Relaxed structures: Al4Te2SeS

In Al4Te2SeS, one S atom in 4 was replaced by P or As. All runs used one cell of 32 atoms, in which the atoms and the lattice relaxed.

Al4Te2SeS (Pm), relaxed in PBE (VASP):
{"group": "Pm", "cell": {"a": 6.152, "b": 3.971, "c": 9.543, "beta": 91.0}, "sites": [["Al", "1a", 0.0773, 0, 0.8612], ["Al", "1a", 0.9557, 0, 0.1198], ["Al", "1b", 0.462, 0.5, 0.3792], ["Al", "1b", 0.6006, 0.5, 0.636], ["S", "1a", 0.7783, 0, 0.7055], ["Se", "1b", 0.2861, 0.5, 0.7971], ["Te", "1a", 0.1723, 0, 0.3661], ["Te", "1b", 0.6677, 0.5, 0.135]]}

P substituting for S in Al4Te2SeS (Pm), 1 in 4, spin-polarized, relaxed in PBE (VASP):
32
Lattice="6.2433 7.9724 0.0144 6.2433 -7.9724 0.0144 6.1676 0 -9.4075" pbc="T T T"
Al 12.711 -3.987 -8.274
Al 6.451 0 -8.252
Al 12.7 0 -8.307
Al 12.711 3.987 -8.274
Te 8.216 -1.989 -8.107
Te 14.47 -1.987 -8.129
Te 8.216 1.989 -8.107
Te 14.47 1.987 -8.129
Te 11.35 -3.996 -5.963
Te 11.343 0 -5.972
Te 11.35 3.996 -5.963
Te 5.106 0 -5.928
Al 9.57 -5.981 -5.83
Al 9.584 -2.004 -5.813
Al 9.584 2.004 -5.813
Al 9.57 5.981 -5.83
Al 8.727 -5.979 -3.389
Al 8.722 -1.989 -3.371
Al 8.722 1.989 -3.371
Al 8.727 5.979 -3.389
S 7.604 -3.992 -2.812
P 7.606 0 -2.791
S 13.855 0 -2.761
S 7.604 3.992 -2.812
Se 10.713 -2.002 -1.852
Se 10.713 2.002 -1.852
Se 4.373 -2.016 -1.785
Se 4.373 2.016 -1.785
Al 5.728 0 -1.414
Al 5.789 -3.979 -1.343
Al 12.016 0 -1.3
Al 5.789 3.979 -1.343

As substituting for S in Al4Te2SeS (Pm), 1 in 4, spin-polarized, relaxed in PBE (VASP):
32
Lattice="6.2286 7.9903 -0.004 6.2286 -7.9903 -0.004 6.1823 0 -9.4829" pbc="T T T"
Al 12.729 -3.998 -8.375
Al 12.729 3.998 -8.375
Al 6.475 0 -8.332
Al 12.674 0 -8.335
Te 8.243 -1.989 -8.198
Te 14.459 -1.978 -8.194
Te 8.243 1.989 -8.198
Te 14.459 1.978 -8.194
Te 11.369 -4.014 -6.063
Te 11.369 4.014 -6.063
Te 5.145 0 -5.987
Te 11.33 0 -6
Al 9.585 -5.997 -5.88
Al 9.595 -2.033 -5.896
Al 9.595 2.033 -5.896
Al 9.585 5.997 -5.88
Al 8.742 -2.079 -3.463
Al 8.742 2.079 -3.463
Al 8.71 -6.007 -3.446
Al 8.71 6.007 -3.446
S 7.571 -4.035 -2.875
S 7.571 4.035 -2.875
As 7.563 0 -2.848
S 13.817 0 -2.822
Se 10.663 -2.011 -1.859
Se 10.663 2.011 -1.859
Se 4.352 -2.035 -1.81
Se 4.352 2.035 -1.81
Al 5.784 -3.992 -1.365
Al 5.784 3.992 -1.365
Al 5.643 0 -1.338
Al 11.984 0 -1.346
